Relaxed structures: In8Se5S3

In In8Se5S3, every In atom was replaced by Al or Ga. Each began in the structure of In8Se5S3, and the atoms and the lattice relaxed within its symmetry.

Ga8Se5S3 (Pm), relaxed in PBE+D3(BJ):
{"group": "Pm", "cell": {"a": 6.409, "b": 3.703, "c": 15.834, "beta": 90.32}, "sites": [["Ga", "1a", 0.1703, 0, 0.6749], ["Ga", "1a", 0.176, 0, 0.8293], ["Ga", "1a", 0.8272, 0, 0.3268], ["Ga", "1a", 0.8323, 0, 0.1723], ["Ga", "1b", 0.3247, 0.5, 0.1717], ["Ga", "1b", 0.3342, 0.5, 0.3262], ["Ga", "1b", 0.6667, 0.5, 0.829], ["Ga", "1b", 0.6688, 0.5, 0.6749], ["S", "1a", 0.1605, 0, 0.1062], ["S", "1b", 0.3389, 0.5, 0.8955], ["S", "1b", 0.6643, 0.5, 0.3922], ["Se", "1a", 0.1657, 0, 0.4027], ["Se", "1a", 0.835, 0, 0.5989], ["Se", "1a", 0.8393, 0, 0.9048], ["Se", "1b", 0.3351, 0.5, 0.5983], ["Se", "1b", 0.661, 0.5, 0.0961]]}
